Crystal record: SbB3N4 (P-43m)

SbB3N4 was derived from InB3N4 (P-43m; itself made from Ga3AlN4 by substitution) by replacing In by Sb.

How was it computed?
Structure relaxed by PBEsol in the program Quantum ESPRESSO. Relaxed separately: the machine-learned potential PET-OMAD-S, r2SCAN (VASP) and PBE (VASP).

Computing times, on virtual CPUs of a shared server
Method | k-points | One run
PBEsol (Quantum ESPRESSO) | 9×9×9 | 41 s on 1 CPU
PBE (VASP) | 9×9×9 | not given
r2SCAN (VASP) | 9×9×9 | not given
HSE06 (VASP) | 5×5×5 | not given
PET-OMAD-S | n/a | under 1 s on 1 CPU
One run is the wall time to compute the 8-atom cell from scratch, at fixed geometry with those k-points, plus any analysis of its bands, orbitals and charges, which differs between methods.

A machine-learned potential finds that this structure, once disturbed, distorts and gains at least 712 meV per atom. The density of states is a broadened average over interpolated bands, and can be 20% or more from the value at the Fermi level itself. PBEsol: This metal's phonons change too much with the k-mesh or smearing to give.

Where are the atoms?
The crystal is cubic (P-43m). Its primitive cell in POSCAR format:
SbB3N4
1.0
4.0561 0 0
0 4.0561 0
0 0 4.0561
B N Sb
3 4 1
Direct
0.5 0.5 0
0.5 0 0.5
0 0.5 0.5
0.7112 0.7112 0.2888
0.7112 0.2888 0.7112
0.2888 0.7112 0.7112
0.2888 0.2888 0.2888
0 0 0

What does the calculation predict?
Property | PBEsol | PET-OMAD-S | r2SCAN | PBE
Formation energy (eV/atom) | 0.230 | 0.195 | 0.349 | 0.392
Volume per atom (Å³) | 8.34 | 8.35 | 8.45 | 8.54
Density of states at E_F (states/eV per atom) | 0.36 | n/a | 0.36 | 0.37

It has no band gap in PBEsol.

What is known of its stability?
At 0 K, PBEsol finds it unstable, with imaginary vibration at the zone centre (down to 222i cm⁻¹). In PBEsol it is unstable against its elements.